Relaxed structures: Ga4Al3Sb4As3

In Ga4Al3Sb4As3, every Ga atom was replaced by B or In. Each began in the structure of Ga4Al3Sb4As3, and the atoms and the lattice relaxed within its symmetry.

Ga4Al3Sb4As3 (R3m), relaxed in LDA (CP2K):
{"group": "R3m", "cell": {"a": 4.164, "c": 71.281}, "sites": [["Al", "3a", 0, 0, 0.1451], ["Al", "3a", 0, 0, 0.2843], ["Al", "3a", 0, 0, 0.573], ["As", "3a", 0, 0, 0.3185], ["As", "3a", 0, 0, 0.6074], ["As", "3a", 0, 0, 0.8961], ["Ga", "3a", 0, 0, 0.4284], ["Ga", "3a", 0, 0, 0.7119], ["Ga", "3a", 0, 0, 0.8619], ["Ga", "3a", 0, 0, 0.9954], ["Sb", "3a", 0, 0, 0.0322], ["Sb", "3a", 0, 0, 0.182], ["Sb", "3a", 0, 0, 0.465], ["Sb", "3a", 0, 0, 0.7486]]}

B4Al3Sb4As3 (R3m), relaxed in PBEsol (our DFT code):
{"group": "R3m", "cell": {"a": 3.801, "c": 67.224}, "sites": [["Al", "3a", 0, 0, 0.1433], ["Al", "3a", 0, 0, 0.289], ["Al", "3a", 0, 0, 0.5722], ["As", "3a", 0, 0, 0.3257], ["As", "3a", 0, 0, 0.6084], ["As", "3a", 0, 0, 0.8914], ["B", "3a", 0, 0, 0.0015], ["B", "3a", 0, 0, 0.4237], ["B", "3a", 0, 0, 0.7126], ["B", "3a", 0, 0, 0.8605], ["Sb", "3a", 0, 0, 0.0352], ["Sb", "3a", 0, 0, 0.1828], ["Sb", "3a", 0, 0, 0.4574], ["Sb", "3a", 0, 0, 0.7463]]}

In4Al3Sb4As3 (R3m), relaxed in PBEsol (our DFT code):
{"group": "R3m", "cell": {"a": 4.358, "c": 74.971}, "sites": [["Al", "3a", 0, 0, 0.1464], ["Al", "3a", 0, 0, 0.2822], ["Al", "3a", 0, 0, 0.5738], ["As", "3a", 0, 0, 0.3149], ["As", "3a", 0, 0, 0.6067], ["As", "3a", 0, 0, 0.8983], ["In", "3a", 0, 0, 0.4306], ["In", "3a", 0, 0, 0.7118], ["In", "3a", 0, 0, 0.8632], ["In", "3a", 0, 0, 0.9928], ["Sb", "3a", 0, 0, 0.0304], ["Sb", "3a", 0, 0, 0.1817], ["Sb", "3a", 0, 0, 0.468], ["Sb", "3a", 0, 0, 0.7491]]}

In4Al3Sb4As3 (R3m), relaxed in LDA (CP2K):
{"group": "R3m", "cell": {"a": 4.326, "c": 74.351}, "sites": [["Al", "3a", 0, 0, 0.1463], ["Al", "3a", 0, 0, 0.2823], ["Al", "3a", 0, 0, 0.5737], ["As", "3a", 0, 0, 0.315], ["As", "3a", 0, 0, 0.6066], ["As", "3a", 0, 0, 0.8982], ["In", "3a", 0, 0, 0.4306], ["In", "3a", 0, 0, 0.7119], ["In", "3a", 0, 0, 0.863], ["In", "3a", 0, 0, 0.993], ["Sb", "3a", 0, 0, 0.0305], ["Sb", "3a", 0, 0, 0.1816], ["Sb", "3a", 0, 0, 0.468], ["Sb", "3a", 0, 0, 0.7492]]}

In4Al3Sb4As3 (R3m), held on the lattice of Ga4Al3Sb4As3, relaxed in r2SCAN (our DFT code):
{"group": "R3m", "cell": {"a": 4.207, "c": 72.081}, "sites": [["Al", "3a", 0, 0, 0.4263], ["Al", "3a", 0, 0, 0.7183], ["Al", "3a", 0, 0, 0.8536], ["As", "3a", 0, 0, 0.101], ["As", "3a", 0, 0, 0.3932], ["As", "3a", 0, 0, 0.6854], ["In", "3a", 0, 0, 0.0075], ["In", "3a", 0, 0, 0.1363], ["In", "3a", 0, 0, 0.2882], ["In", "3a", 0, 0, 0.5692], ["Sb", "3a", 0, 0, 0.251], ["Sb", "3a", 0, 0, 0.5317], ["Sb", "3a", 0, 0, 0.8183], ["Sb", "3a", 0, 0, 0.97]]}

In4Al3Sb4As3 (R3m), held on the lattice of Ga4Al3Sb4As3, relaxed in PBEsol (our DFT code):
{"group": "R3m", "cell": {"a": 4.197, "c": 71.895}, "sites": [["Al", "3a", 0, 0, 0.1466], ["Al", "3a", 0, 0, 0.2814], ["Al", "3a", 0, 0, 0.5736], ["As", "3a", 0, 0, 0.3145], ["As", "3a", 0, 0, 0.607], ["As", "3a", 0, 0, 0.8993], ["In", "3a", 0, 0, 0.4309], ["In", "3a", 0, 0, 0.7117], ["In", "3a", 0, 0, 0.864], ["In", "3a", 0, 0, 0.9922], ["Sb", "3a", 0, 0, 0.0297], ["Sb", "3a", 0, 0, 0.1819], ["Sb", "3a", 0, 0, 0.4683], ["Sb", "3a", 0, 0, 0.7489]]}
